Relaxed structures: SrCuO2

In SrCuO2, one Sr atom in 8 was replaced by Ca, Sc or Lu. All runs used one cell of 32 atoms, in which the atoms and the lattice relaxed.

Ca substituting for Sr in SrCuO2 (Cmcm), 1 in 8, relaxed in r2SCAN:
32
Lattice="0 0 -7.8404 -7.1255 -0.0009 -3.9202 -1.7804 8.0338 3.9202" pbc="T T T"
O -5.347 0.902 -8.82
Sr -7.156 2.674 -8.82
Cu -5.284 0.987 -6.851
Cu -1.84 0.991 -6.854
O -7.109 7.141 -6.862
O -5.294 2.869 -6.812
O -1.829 2.875 -6.817
Sr -5.338 5.322 -6.847
O -5.232 0.912 -4.9
O -1.891 0.92 -4.9
Sr -7.097 2.669 -4.9
Ca -3.561 2.716 -4.9
O -3.561 5.115 -4.9
O -7.137 5.152 -4.9
Cu -7.127 7.049 -4.9
Cu -3.567 7.034 -4.9
O -5.294 2.869 -2.988
O -1.829 2.875 -2.983
Sr -5.338 5.322 -2.953
Cu -5.284 0.987 -2.949
Cu -1.84 0.991 -2.947
Sr -1.787 5.341 -2.949
O -7.109 7.141 -2.939
O -3.579 7.143 -2.936
O -1.78 0.894 -0.98
Sr -3.561 2.71 -0.98
O -7.115 5.154 -0.98
O -3.562 5.175 -0.98
Cu -7.079 7.051 -0.98
Cu -3.602 7.063 -0.98
Sr -1.787 5.341 0.989
O -3.579 7.143 0.976

Ca substituting for Sr in SrCuO2 (Cmcm), 1 in 8, relaxed in PBEsol:
32
Lattice="0 0 -7.8135 -7.0882 -0.001 -3.9067 -1.7709 7.9754 3.9067" pbc="T T T"
O -5.319 0.897 -8.79
Sr -7.119 2.654 -8.79
Cu -5.255 0.986 -6.829
Cu -1.832 0.99 -6.831
O -5.267 2.858 -6.79
O -1.817 2.865 -6.795
Sr -5.31 5.283 -6.824
O -7.071 7.086 -6.838
O -5.205 0.908 -4.883
O -1.881 0.918 -4.883
Sr -7.059 2.65 -4.883
Ca -3.543 2.699 -4.883
O -7.099 5.103 -4.883
O -3.542 5.067 -4.883
Cu -7.088 6.991 -4.883
Cu -3.549 6.975 -4.883
O -5.267 2.858 -2.977
O -1.817 2.865 -2.972
Cu -5.255 0.986 -2.938
Cu -1.832 0.99 -2.935
Sr -5.31 5.283 -2.943
Sr -1.777 5.302 -2.938
O -7.071 7.086 -2.929
O -3.561 7.089 -2.928
O -1.77 0.887 -0.977
Sr -3.542 2.69 -0.977
O -7.079 5.106 -0.977
O -3.543 5.127 -0.977
Cu -7.041 6.994 -0.977
Cu -3.584 7.007 -0.977
Sr -1.777 5.302 0.985
O -3.561 7.089 0.974

Ca substituting for Sr in SrCuO2 (Cmcm), 1 in 8, relaxed in HSE06 (doubtful: the cells may differ in a second way, such as a distortion that only some of them made, so their differences needn't come from the stated change):
32
Lattice="0 0 -7.9213 -7.1442 0.0008 -3.9607 -1.787 7.9924 3.9607" pbc="T T T"
O -5.366 0.91 -8.912
Sr -7.17 2.672 -8.912
Cu -5.308 0.983 -6.92
Cu -1.837 0.979 -6.932
O -5.316 2.857 -6.888
O -1.833 2.855 -6.884
Sr -5.353 5.301 -6.898
O -7.133 7.099 -6.929
O -5.249 0.921 -4.951
O -1.875 0.901 -4.951
Sr -7.12 2.66 -4.951
Ca -3.575 2.71 -4.951
O -7.163 5.132 -4.951
O -3.573 5.068 -4.951
Cu -7.154 7.021 -4.951
Cu -3.574 6.989 -4.951
Cu -5.308 0.983 -2.981
Cu -1.837 0.979 -2.97
O -5.316 2.857 -3.014
O -1.833 2.855 -3.018
Sr -5.353 5.301 -3.004
Sr -1.793 5.313 -3
O -7.133 7.099 -2.973
O -3.589 7.103 -2.839
O -1.784 0.895 -0.99
Sr -3.568 2.691 -0.99
O -7.132 5.135 -0.99
O -3.569 5.164 -0.99
Cu -7.102 7.024 -0.99
Cu -3.602 7.021 -0.99
O -3.589 7.103 0.858
Sr -1.793 5.313 1.02

Sc substituting for Sr in SrCuO2 (Cmcm), 1 in 8, relaxed in r2SCAN:
32
Lattice="0 0 -7.9155 -7.1469 -0.1712 -3.9578 -1.595 7.8585 3.9578" pbc="T T T"
O -5.318 0.865 -8.894
Sr -7.274 2.405 -8.894
O -1.603 2.808 -6.964
Cu -5.15 0.863 -6.886
Cu -1.85 0.947 -6.936
Sr -5.275 5.124 -6.903
O -7.072 6.876 -6.893
O -4.871 2.718 -6.631
O -5.144 0.758 -4.936
O -2.158 1.03 -4.936
Sr -7.072 2.417 -4.936
Sc -3.66 2.608 -4.936
O -3.462 4.725 -4.936
O -7.077 4.898 -4.936
Cu -3.488 6.734 -4.936
Cu -7.06 6.808 -4.936
O -4.871 2.718 -3.242
Cu -5.15 0.863 -2.987
Sr -5.275 5.124 -2.969
O -7.072 6.876 -2.98
Cu -1.85 0.947 -2.936
O -1.603 2.808 -2.909
Sr -1.706 5.242 -2.93
O -3.573 6.941 -2.943
O -1.708 0.781 -0.979
Sr -3.468 2.594 -0.979
O -7.037 4.828 -0.979
O -3.526 5.009 -0.979
Cu -6.999 6.732 -0.979
Cu -3.654 6.911 -0.979
Sr -1.706 5.242 0.973
O -3.573 6.941 0.986

Sc substituting for Sr in SrCuO2 (Cmcm), 1 in 8, relaxed in PBEsol:
32
Lattice="-0.0001 0 -7.8896 -7.1128 -0.1622 -3.9448 -1.5959 7.8022 3.9448" pbc="T T T"
O -5.299 0.866 -8.865
Sr -7.249 2.393 -8.865
Cu -5.12 0.87 -6.867
Cu -1.849 0.947 -6.912
O -1.596 2.799 -6.944
Sr -5.257 5.093 -6.882
O -7.042 6.832 -6.872
O -4.851 2.714 -6.608
O -5.125 0.763 -4.92
O -2.149 1.025 -4.92
Sr -7.044 2.404 -4.92
Sc -3.647 2.595 -4.92
O -3.449 4.694 -4.92
O -7.049 4.86 -4.92
Cu -3.478 6.673 -4.92
Cu -7.029 6.759 -4.92
O -4.85 2.714 -3.233
Cu -5.12 0.87 -2.974
Sr -5.257 5.093 -2.959
O -7.042 6.831 -2.968
Cu -1.849 0.947 -2.929
O -1.596 2.799 -2.896
Sr -1.701 5.207 -2.918
O -3.562 6.888 -2.936
O -1.709 0.768 -0.975
Sr -3.455 2.578 -0.975
O -7.007 4.791 -0.975
O -3.512 4.969 -0.975
Cu -6.966 6.684 -0.975
Cu -3.644 6.861 -0.975
Sr -1.701 5.207 0.967
O -3.562 6.888 0.985

Sc substituting for Sr in SrCuO2 (Cmcm), 1 in 8, relaxed in HSE06 (doubtful: it relaxed to a cell whose proportions differ from the given one's by over 8%):
32
Lattice="0 0 -8.3083 -7.2833 -0.2157 -4.1541 -1.5704 7.599 4.1541" pbc="T T T"
O -5.444 0.846 -9.335
Sr -7.491 2.259 -9.335
Cu -1.845 0.901 -7.327
Sr -5.369 4.945 -7.269
Cu -5.262 0.809 -7.208
O -4.839 2.607 -6.951
O -7.21 6.616 -7.002
O -5.255 0.708 -5.181
O -2.23 1.024 -5.181
Sr -7.23 2.262 -5.181
Sc -3.804 2.442 -5.181
O -3.445 4.508 -5.181
O -7.179 4.745 -5.181
Cu -3.467 6.403 -5.181
Cu -7.171 6.583 -5.181
O -4.839 2.607 -3.411
O -7.21 6.616 -3.361
Cu -5.262 0.809 -3.154
Sr -5.369 4.945 -3.094
Sr -1.71 5.087 -3.093
Cu -1.845 0.901 -3.035
O -1.448 2.717 -2.949
O -3.65 6.695 -2.859
O -1.763 0.658 -1.027
Sr -3.516 2.448 -1.027
O -7.101 4.616 -1.027
O -3.576 4.855 -1.027
Cu -7.049 6.466 -1.027
Cu -3.711 6.694 -1.027
O -3.65 6.695 0.805
O -1.448 2.717 0.895
Sr -1.71 5.087 1.038

Lu substituting for Sr in SrCuO2 (Cmcm), 1 in 8, relaxed in r2SCAN:
32
Lattice="0 0 -7.8715 -7.0829 -0.0053 -3.9357 -1.7648 8.0071 3.9357" pbc="T T T"
O -5.326 0.931 -8.855
Sr -7.149 2.63 -8.855
Cu -5.185 0.987 -6.874
Cu -1.891 0.993 -6.884
Sr -5.304 5.321 -6.872
O -7.06 7.12 -6.881
O -5.124 2.875 -6.704
O -1.934 2.887 -6.72
O -5.082 0.918 -4.92
O -2.003 0.936 -4.92
Sr -7.024 2.627 -4.92
Lu -3.537 2.718 -4.92
O -3.534 4.969 -4.92
O -7.116 5.094 -4.92
Cu -7.095 7.02 -4.92
Cu -3.537 6.985 -4.92
O -5.124 2.875 -3.136
O -1.934 2.887 -3.119
Cu -5.185 0.987 -2.966
Cu -1.891 0.993 -2.956
Sr -5.304 5.321 -2.967
Sr -1.775 5.353 -2.955
O -7.06 7.12 -2.959
O -3.564 7.121 -2.962
O -1.753 0.92 -0.984
Sr -3.536 2.713 -0.984
O -7.048 5.085 -0.984
O -3.538 5.137 -0.984
Cu -6.993 7.003 -0.984
Cu -3.619 7.029 -0.984
Sr -1.775 5.353 0.987
O -3.564 7.121 0.994

Lu substituting for Sr in SrCuO2 (Cmcm), 1 in 8, relaxed in PBEsol:
32
Lattice="0 0 -7.8453 -7.0464 -0.0051 -3.9226 -1.7558 7.9486 3.9226" pbc="T T T"
O -5.298 0.925 -8.826
Sr -7.117 2.609 -8.826
Cu -5.151 0.986 -6.853
Cu -1.888 0.994 -6.862
O -7.023 7.065 -6.858
Sr -5.278 5.281 -6.85
O -5.097 2.864 -6.677
O -1.922 2.877 -6.697
O -5.06 0.91 -4.903
O -1.99 0.932 -4.903
Sr -6.984 2.605 -4.903
Lu -3.52 2.7 -4.903
O -3.515 4.936 -4.903
O -7.08 5.046 -4.903
Cu -3.52 6.924 -4.903
Cu -7.057 6.962 -4.903
O -5.097 2.864 -3.129
O -1.922 2.877 -3.11
Cu -5.151 0.986 -2.954
Sr -5.278 5.281 -2.957
O -3.548 7.068 -2.953
Cu -1.888 0.994 -2.945
Sr -1.765 5.315 -2.943
O -7.023 7.065 -2.949
O -1.745 0.907 -0.981
Sr -3.517 2.693 -0.981
O -7.011 5.038 -0.981
O -3.52 5.091 -0.981
Cu -6.955 6.944 -0.981
Cu -3.604 6.973 -0.981
Sr -1.765 5.315 0.982
O -3.548 7.068 0.991

Lu substituting for Sr in SrCuO2 (Cmcm), 1 in 8, relaxed in HSE06 (doubtful: the cells may differ in a second way, such as a distortion that only some of them made, so their differences needn't come from the stated change):
32
Lattice="0 0 -8.0874 -7.1242 -0.0503 -4.0437 -1.7241 7.8694 4.0437" pbc="T T T"
O -5.345 0.905 -9.098
Sr -7.226 2.527 -9.098
Cu -1.87 0.957 -7.094
Sr -5.319 5.216 -7.062
Cu -5.206 0.937 -7.035
O -1.846 2.837 -6.959
O -7.101 6.955 -6.892
O -5.06 2.808 -6.821
O -5.126 0.843 -5.055
O -2.02 0.914 -5.055
Sr -7.059 2.531 -5.055
Lu -3.582 2.647 -5.055
O -3.518 4.886 -5.055
O -7.137 5.015 -5.055
Cu -3.519 6.832 -5.055
Cu -7.118 6.89 -5.055
O -5.06 2.808 -3.288
O -1.846 2.837 -3.15
O -7.101 6.955 -3.217
Cu -5.206 0.937 -3.075
Sr -1.755 5.268 -3.068
Cu -1.87 0.957 -3.016
Sr -5.319 5.216 -3.047
O -3.577 6.964 -2.865
O -1.746 0.864 -1.011
Sr -3.524 2.631 -1.011
O -7.037 4.942 -1.011
O -3.534 5.06 -1.011
Cu -6.987 6.831 -1.011
Cu -3.626 6.903 -1.011
O -3.577 6.964 0.843
Sr -1.755 5.268 1.046
